Relaxed structures: TiPdZn2

In TiPdZn2, a fraction x of the Ti atoms was replaced by Zr. Every composition used one cell of 12 atoms with 3 of these sites, and the atoms and the lattice relaxed.

TiPdZn2 (Imm2), relaxed in r2SCAN (our DFT code):
{"group": "Imm2", "cell": {"a": 4.334, "b": 4.336, "c": 6.165}, "sites": [["Pd", "2b", 0, 0.5, 0.75], ["Ti", "2a", 0, 0, 0], ["Zn", "2a", 0, 0, 0.5001], ["Zn", "2b", 0, 0.5, 0.2499]]}

TiPdZn2 (Imm2), relaxed in PBEsol (our DFT code):
{"group": "Imm2", "cell": {"a": 4.307, "b": 4.308, "c": 6.137}, "sites": [["Pd", "2b", 0, 0.5, 0.75], ["Ti", "2a", 0, 0, 0], ["Zn", "2a", 0, 0, 0.5001], ["Zn", "2b", 0, 0.5, 0.2499]]}

TiPdZn2 (Imm2), relaxed in N12 (VASP):
{"group": "Imm2", "cell": {"a": 4.317, "b": 4.318, "c": 6.2}, "sites": [["Pd", "2b", 0, 0.5, 0.75], ["Ti", "2a", 0, 0, 0], ["Zn", "2a", 0, 0, 0.5001], ["Zn", "2b", 0, 0.5, 0.2499]]}

TiPdZn2 (Imm2), relaxed in r2SCAN+D3(BJ) (our DFT code):
{"group": "Imm2", "cell": {"a": 4.304, "b": 4.306, "c": 6.125}, "sites": [["Pd", "2b", 0, 0.5, 0.75], ["Ti", "2a", 0, 0, 0], ["Zn", "2a", 0, 0, 0.5001], ["Zn", "2b", 0, 0.5, 0.2499]]}

TiPdZn2 (Imm2), relaxed in HSE06 (our DFT code):
{"group": "Imm2", "cell": {"a": 4.35, "b": 4.352, "c": 6.197}, "sites": [["Pd", "2b", 0, 0.5, 0.75], ["Ti", "2a", 0, 0, 0], ["Zn", "2a", 0, 0, 0.5001], ["Zn", "2b", 0, 0.5, 0.2499]]}

TiPdZn2 (started in Imm2), relaxed in WC (SIESTA):
{"group": "I-4m2", "cell": {"a": 4.31, "c": 6.112}, "sites": [["Pd", "2c", 0, 0.5, 0.25], ["Ti", "2a", 0, 0, 0], ["Zn", "2b", 0, 0, 0.5], ["Zn", "2d", 0, 0.5, 0.75]]}

ZrTi2Pd3Zn6 (Imm2), relaxed in PBEsol (our DFT code):
{"group": "Imm2", "cell": {"a": 4.358, "b": 13.063, "c": 6.216}, "sites": [["Pd", "2b", 0, 0.5, 0.2323], ["Pd", "4d", 0, 0.172, 0.2591], ["Ti", "4d", 0, 0.3318, 0.0004], ["Zn", "2a", 0, 0, 0.4982], ["Zn", "2b", 0, 0.5, 0.7712], ["Zn", "4d", 0, 0.1727, 0.7387], ["Zn", "4d", 0, 0.3386, 0.5011], ["Zr", "2a", 0, 0, 0.9997]]}

ZrTi2Pd3Zn6 (Imm2), relaxed in N12 (VASP):
{"group": "Imm2", "cell": {"a": 4.392, "b": 13.168, "c": 6.215}, "sites": [["Pd", "2b", 0, 0.5, 0.7675], ["Pd", "4d", 0, 0.1721, 0.7408], ["Ti", "4d", 0, 0.3321, 0.9991], ["Zn", "2a", 0, 0, 0.5013], ["Zn", "2b", 0, 0.5, 0.2283], ["Zn", "4d", 0, 0.1738, 0.2617], ["Zn", "4d", 0, 0.3388, 0.4994], ["Zr", "2a", 0, 0, 0.001]]}

ZrTi2Pd3Zn6 (Imm2), relaxed in r2SCAN+D3(BJ) (our DFT code):
{"group": "Imm2", "cell": {"a": 4.355, "b": 13.055, "c": 6.215}, "sites": [["Pd", "2b", 0, 0.5, 0.7681], ["Pd", "4d", 0, 0.1721, 0.7408], ["Ti", "4d", 0, 0.3318, 0.9997], ["Zn", "2a", 0, 0, 0.5019], ["Zn", "2b", 0, 0.5, 0.2288], ["Zn", "4d", 0, 0.1726, 0.2612], ["Zn", "4d", 0, 0.3384, 0.4988], ["Zr", "2a", 0, 0, 0.0002]]}

ZrTi2Pd3Zn6 (Imm2), relaxed in HSE06 (our DFT code):
{"group": "Imm2", "cell": {"a": 4.404, "b": 13.203, "c": 6.277}, "sites": [["Pd", "2b", 0, 0.5, 0.7681], ["Pd", "4d", 0, 0.172, 0.7408], ["Ti", "4d", 0, 0.332, 0.9994], ["Zn", "2a", 0, 0, 0.5013], ["Zn", "2b", 0, 0.5, 0.2285], ["Zn", "4d", 0, 0.173, 0.2613], ["Zn", "4d", 0, 0.3386, 0.4993], ["Zr", "2a", 0, 0, 0.0006]]}

ZrTi2Pd3Zn6 (Imm2), relaxed in WC (SIESTA):
{"group": "Imm2", "cell": {"a": 4.348, "b": 13.048, "c": 6.203}, "sites": [["Pd", "2b", 0, 0.5, 0.7662], ["Pd", "4d", 0, 0.1716, 0.7421], ["Ti", "4d", 0, 0.3321, 0.9999], ["Zn", "2a", 0, 0, 0.5022], ["Zn", "2b", 0, 0.5, 0.2321], ["Zn", "4d", 0, 0.1715, 0.2588], ["Zn", "4d", 0, 0.3378, 0.4992], ["Zr", "2a", 0, 0, 0.9997]]}

Zr2TiPd3Zn6 (Imm2), relaxed in PBEsol (our DFT code):
{"group": "Imm2", "cell": {"a": 4.405, "b": 13.23, "c": 6.277}, "sites": [["Pd", "2b", 0, 0.5, 0.2704], ["Pd", "4d", 0, 0.1599, 0.2384], ["Ti", "2a", 0, 0, 0.0006], ["Zn", "2a", 0, 0, 0.5036], ["Zn", "2b", 0, 0.5, 0.7256], ["Zn", "4d", 0, 0.1605, 0.7632], ["Zn", "4d", 0, 0.3263, 0.4984], ["Zr", "4d", 0, 0.3354, 0.9998]]}

Zr2TiPd3Zn6 (Imm2), relaxed in r2SCAN+D3(BJ) (our DFT code):
{"group": "Imm2", "cell": {"a": 4.404, "b": 13.228, "c": 6.281}, "sites": [["Pd", "2a", 0, 0, 0.7291], ["Pd", "4d", 0, 0.3405, 0.7619], ["Ti", "2b", 0, 0.5, 0.9997], ["Zn", "2a", 0, 0, 0.2742], ["Zn", "2b", 0, 0.5, 0.4961], ["Zn", "4d", 0, 0.1735, 0.5017], ["Zn", "4d", 0, 0.3394, 0.2368], ["Zr", "4d", 0, 0.1645, 0.0001]]}

Zr2TiPd3Zn6 (Imm2), relaxed in HSE06 (our DFT code):
{"group": "Imm2", "cell": {"a": 4.452, "b": 13.367, "c": 6.346}, "sites": [["Pd", "2a", 0, 0, 0.729], ["Pd", "4d", 0, 0.3404, 0.7618], ["Ti", "2b", 0, 0.5, 0.9993], ["Zn", "2a", 0, 0, 0.2747], ["Zn", "2b", 0, 0.5, 0.4971], ["Zn", "4d", 0, 0.1737, 0.5012], ["Zn", "4d", 0, 0.3397, 0.2367], ["Zr", "4d", 0, 0.1647, 0.0002]]}

Zr2TiPd3Zn6 (Imm2), relaxed in WC (SIESTA):
{"group": "Imm2", "cell": {"a": 4.394, "b": 13.192, "c": 6.259}, "sites": [["Pd", "2a", 0, 0, 0.7319], ["Pd", "4d", 0, 0.3396, 0.7599], ["Ti", "2b", 0, 0.5, 0.0001], ["Zn", "2a", 0, 0, 0.2698], ["Zn", "2b", 0, 0.5, 0.4965], ["Zn", "4d", 0, 0.1728, 0.5016], ["Zn", "4d", 0, 0.3387, 0.2396], ["Zr", "4d", 0, 0.1652, 0.9998]]}

ZrPdZn2 (Imm2), relaxed in r2SCAN (our DFT code):
{"group": "Imm2", "cell": {"a": 4.486, "b": 4.489, "c": 6.379}, "sites": [["Pd", "2b", 0, 0.5, 0.7501], ["Zn", "2a", 0, 0, 0.5002], ["Zn", "2b", 0, 0.5, 0.2497], ["Zr", "2a", 0, 0, 0]]}

ZrPdZn2 (Imm2), relaxed in PBEsol (our DFT code):
{"group": "Imm2", "cell": {"a": 4.456, "b": 4.459, "c": 6.336}, "sites": [["Pd", "2b", 0, 0.5, 0.7501], ["Zn", "2a", 0, 0, 0.5001], ["Zn", "2b", 0, 0.5, 0.2498], ["Zr", "2a", 0, 0, 0]]}

ZrPdZn2 (Imm2), relaxed in N12 (VASP):
{"group": "Imm2", "cell": {"a": 4.481, "b": 4.483, "c": 6.37}, "sites": [["Pd", "2b", 0, 0.5, 0.7501], ["Zn", "2a", 0, 0, 0.5001], ["Zn", "2b", 0, 0.5, 0.2498], ["Zr", "2a", 0, 0, 0]]}

ZrPdZn2 (Imm2), relaxed in r2SCAN+D3(BJ) (our DFT code):
{"group": "Imm2", "cell": {"a": 4.458, "b": 4.461, "c": 6.34}, "sites": [["Pd", "2b", 0, 0.5, 0.7501], ["Zn", "2a", 0, 0, 0.5002], ["Zn", "2b", 0, 0.5, 0.2498], ["Zr", "2a", 0, 0, 0]]}

ZrPdZn2 (Imm2), relaxed in HSE06 (our DFT code):
{"group": "Imm2", "cell": {"a": 4.503, "b": 4.506, "c": 6.407}, "sites": [["Pd", "2b", 0, 0.5, 0.75], ["Zn", "2a", 0, 0, 0.5002], ["Zn", "2b", 0, 0.5, 0.2498], ["Zr", "2a", 0, 0, 0]]}

ZrPdZn2 (Imm2), relaxed in WC (SIESTA):
{"group": "Imm2", "cell": {"a": 4.441, "b": 4.443, "c": 6.319}, "sites": [["Pd", "2b", 0, 0.5, 0.75], ["Zn", "2a", 0, 0, 0.5001], ["Zn", "2b", 0, 0.5, 0.2499], ["Zr", "2a", 0, 0, 0]]}
